Relaxed structures: LiVSi2O6

Films of LiVSi2O6 were cut with (001) or (110) faces. Each has the bulk's composition, and bare surfaces. The in-plane lattice was held at the bulk's, and all atoms relaxed.

LiVSi2O6 (C2/c), spin-polarized, relaxed in HSE06:
{"group": "C2/c", "cell": {"a": 9.654, "b": 8.794, "c": 5.295, "beta": 110.9}, "sites": [["Li", "4e", 0, 0.2539, 0.75], ["O", "8f", 0.1183, 0.4178, 0.645], ["O", "8f", 0.1281, 0.2548, 0.1628], ["O", "8f", 0.1429, 0.0066, 0.4544], ["Si", "8f", 0.199, 0.0891, 0.2347], ["V", "4e", 0, 0.4012, 0.25]]}

LiVSi2O6 (C2/c), spin-polarized, relaxed in r2SCAN+D3(BJ):
{"group": "C2/c", "cell": {"a": 9.588, "b": 8.578, "c": 5.313, "beta": 109.76}, "sites": [["Li", "4e", 0, 0.2413, 0.75], ["O", "8f", 0.1166, 0.4133, 0.6567], ["O", "8f", 0.1297, 0.26, 0.1673], ["O", "8f", 0.1434, 0.0002, 0.4432], ["Si", "8f", 0.2026, 0.0904, 0.2295], ["V", "4e", 0, 0.4053, 0.25]]}

The (001) surface of LiVSi2O6 (C2/c), 9.9 Å film, spin-polarized, relaxed in HSE06:
40
Lattice="6.5275 0.1182 0 -0.7289 6.4877 0 0 0 22.2102" pbc="T T F"
O 5.556 1.367 6.533
Li 0.786 1.618 6.77
O 2.953 2.224 6.822
O 4.908 4.278 6.954
Si 4.162 1.158 7.203
V 3.043 4.149 7.201
O 2.847 6.104 7.379
O 1.037 3.896 7.812
Si -0.478 4.459 7.988
O -0.388 6.013 8.448
O 4.35 1.47 8.921
O 3.222 3.89 9.238
Li 3.026 6.114 9.316
O 5.774 3.726 9.462
Si 4.395 2.855 9.716
O 1.273 1.624 9.769
V 1.343 3.5 9.776
Si 0.831 0.097 9.884
O 1.306 5.557 10.381
O 5.364 6.511 10.91
O 4.256 2.589 11.3
O 1.787 3.424 11.83
Si 2.991 2.397 12.326
O 2.548 0.87 12.441
V 1.749 5.482 12.434
Si 5.225 6.245 12.494
O 3.845 5.374 12.749
Li 0.066 2.867 12.894
O -0.13 5.092 12.972
O 5.998 1.142 13.289
O 3.48 2.969 13.762
Si 3.57 4.523 14.222
O 2.055 5.086 14.398
O 0.245 2.877 14.831
Si 6.187 1.454 15.007
V 0.049 4.832 15.009
O 4.712 4.821 15.256
O 0.868 0.27 15.389
Li 3.035 0.876 15.441
O 4.793 1.245 15.677

The (001) surface of LiVSi2O6 (C2/c), 9.9 Å film, spin-polarized, relaxed in r2SCAN+D3(BJ):
40
Lattice="6.4829 0.1074 0 -0.7338 6.4421 0 0 0 22.2102" pbc="T T F"
O 5.549 1.364 6.601
Li 0.842 1.584 6.862
O 2.933 2.176 6.859
O 4.882 4.23 6.925
V 3.022 4.105 7.217
Si 4.151 1.136 7.258
O 2.833 6.042 7.43
O 1.041 3.844 7.807
Si -0.468 4.419 7.969
O -0.37 5.98 8.412
O 4.323 1.445 8.979
O 3.213 3.88 9.268
Li 3.068 6.028 9.389
O 5.741 3.71 9.464
O 1.258 1.615 9.773
Si 4.375 2.84 9.754
V 1.331 3.489 9.785
Si 0.819 0.089 9.866
O 1.289 5.517 10.377
O 5.277 6.42 10.862
O 4.263 2.6 11.348
O 1.768 3.396 11.833
Si 2.973 2.381 12.344
O 2.533 0.855 12.437
V 1.726 5.423 12.425
Si 5.165 6.18 12.456
O 3.799 5.309 12.746
Li -0.01 2.884 12.821
O -0.155 5.033 12.942
O 5.951 1.132 13.231
O 3.427 2.932 13.798
Si 3.525 4.493 14.241
O 2.017 5.069 14.403
O 0.225 2.87 14.78
Si 6.123 1.441 14.952
V 0.036 4.808 14.993
Li 2.95 0.886 15.349
O 4.658 4.79 15.285
O 0.859 0.294 15.352
O 4.726 1.214 15.609

The (110) surface of LiVSi2O6 (C2/c), 12.5 Å film, spin-polarized, relaxed in HSE06:
40
Lattice="5.2953 -0.0099 0 -1.7109 6.2991 0 0 0 25.1761" pbc="T T F"
O 4.542 1.82 6.441
O 3.199 5.291 6.768
V 3.873 3.486 7.1
Si 4.738 0.498 7.346
O 2.303 2.861 7.935
O 3.333 0.388 8.262
Li 1.431 4.582 8.322
O 0.696 0.758 8.391
O -0.366 3.687 8.627
Si 2.137 1.444 8.695
Si -0.487 4.025 10.193
O 2.147 1.668 10.303
O 0.893 4.868 10.386
O 3.516 4.975 10.431
Li 0.372 1.013 10.959
O -0.533 2.797 11.27
Si 2.179 5.044 11.362
O 3.904 0.207 11.998
V 3.005 1.92 11.966
O 2.164 3.761 12.372
O 1.225 1.272 12.804
V 0.384 3.114 13.21
O -0.515 4.827 13.178
Si -0.501 6.289 13.814
O 3.922 2.236 13.906
Li 3.016 4.021 14.217
O 5.168 0.048 14.745
O 2.496 0.165 14.79
O 1.242 3.365 14.873
Si 3.876 1.009 14.983
O 3.755 1.346 16.549
Si 1.252 3.589 16.482
O 2.693 4.276 16.785
Li 1.957 0.451 16.854
O 0.056 4.645 16.914
O 1.086 2.172 17.242
Si 3.947 4.525 17.83
V 4.811 1.537 18.076
O -1.521 6.041 18.408
O 4.142 3.203 18.735

The (110) surface of LiVSi2O6 (C2/c), 12.5 Å film, spin-polarized, relaxed in PBEsol:
40
Lattice="5.2582 -0.0001 0 -1.6873 6.2665 0 0 0 25.1761" pbc="T T F"
O 4.628 1.84 6.446
O 3.349 5.269 6.751
V 3.985 3.489 7.098
Si 4.817 0.503 7.36
O 2.414 2.849 7.888
O 3.406 0.361 8.257
O 0.781 0.761 8.437
Li 1.598 4.575 8.449
O -0.232 3.684 8.599
Si 2.236 1.453 8.723
Si -0.511 4.027 10.169
O 2.246 1.736 10.31
O 3.332 4.829 10.269
O 0.755 5.018 10.457
Li 0.473 1.016 10.977
O -0.482 2.771 11.218
Si 2.121 5.048 11.373
O 4.026 0.229 12.011
V 3.081 1.967 12.032
O 2.055 3.76 12.379
O 1.32 1.255 12.797
V 0.294 3.049 13.144
O -0.652 4.787 13.166
Si -0.434 6.235 13.803
O 3.856 2.245 13.958
Li 2.901 3.999 14.199
O 0.932 6.264 14.719
O 0.042 0.187 14.907
O 1.129 3.279 14.866
Si 3.885 0.989 15.007
Si 1.138 3.563 16.453
O 3.606 1.332 16.577
Li 1.776 0.44 16.728
O 2.593 4.255 16.739
O -0.031 4.655 16.919
O 0.961 2.167 17.289
Si 3.816 4.513 17.816
V 4.647 1.527 18.078
O 3.596 6.014 18.425
O 4.005 3.176 18.73

The (110) surface of LiVSi2O6 (C2/c), 12.5 Å film, spin-polarized, relaxed in r2SCAN:
40
Lattice="5.286 -0.0025 0 -1.6991 6.2903 0 0 0 25.1761" pbc="T T F"
O 4.564 1.799 6.444
O 3.197 5.268 6.795
V 3.913 3.471 7.1
Si 4.745 0.487 7.367
O 2.313 2.851 7.923
O 3.347 0.388 8.29
Li 1.486 4.581 8.304
O 0.712 0.74 8.412
O -0.327 3.669 8.621
Si 2.149 1.446 8.703
Si -0.478 4.019 10.188
O 2.154 1.685 10.309
O 0.88 4.892 10.397
O 3.498 4.96 10.398
Li 0.375 1.001 10.953
O -0.518 2.79 11.262
Si 2.18 5.043 11.36
O 3.918 0.212 12.006
V 3.008 1.927 11.976
O 2.166 3.764 12.373
O 1.224 1.269 12.803
V 0.382 3.106 13.2
O -0.529 4.82 13.17
Si -0.489 6.28 13.816
O 3.908 2.242 13.914
Li 3.015 4.032 14.223
O 2.51 0.141 14.779
O 5.178 0.07 14.778
O 1.236 3.348 14.867
Si 3.868 1.014 14.988
Si 1.241 3.587 16.474
O 3.717 1.364 16.555
O 2.678 4.293 16.764
Li 1.904 0.451 16.872
O 0.043 4.645 16.886
O 1.077 2.182 17.253
Si 3.931 4.544 17.809
V 4.763 1.559 18.076
O -1.506 6.056 18.381
O 4.112 3.231 18.733

The (110) surface of LiVSi2O6 (C2/c), 12.5 Å film, spin-polarized, relaxed in r2SCAN+D3(BJ):
40
Lattice="5.2656 0.0051 0 -1.6835 6.2605 0 0 0 25.1761" pbc="T T F"
O 4.569 1.796 6.446
O 3.218 5.249 6.789
V 3.921 3.462 7.107
Si 4.744 0.489 7.374
O 2.322 2.847 7.932
O 3.35 0.384 8.298
Li 1.498 4.568 8.337
O 0.721 0.734 8.43
O -0.301 3.647 8.63
Si 2.155 1.445 8.713
Si -0.472 4.002 10.191
O 2.158 1.687 10.316
O 0.868 4.896 10.414
O 3.475 4.938 10.385
Li 0.383 0.991 10.949
O -0.507 2.774 11.262
Si 2.175 5.029 11.367
O 3.919 0.221 12.022
V 3.004 1.927 11.982
O 2.16 3.753 12.378
O 1.224 1.263 12.798
V 0.38 3.089 13.194
O -0.535 4.795 13.154
Si -0.474 6.247 13.809
O 3.891 2.242 13.914
Li 3.001 4.025 14.228
O 2.516 0.12 14.762
O 5.175 0.083 14.791
O 1.226 3.329 14.86
Si 3.856 1.014 14.985
O 3.685 1.369 16.546
Si 1.229 3.571 16.463
O 2.663 4.282 16.746
Li 1.886 0.448 16.839
O 0.035 4.631 16.879
O 1.063 2.169 17.244
Si 3.905 4.532 17.802
V 4.728 1.559 18.069
O -1.518 6.027 18.387
O 4.081 3.225 18.73
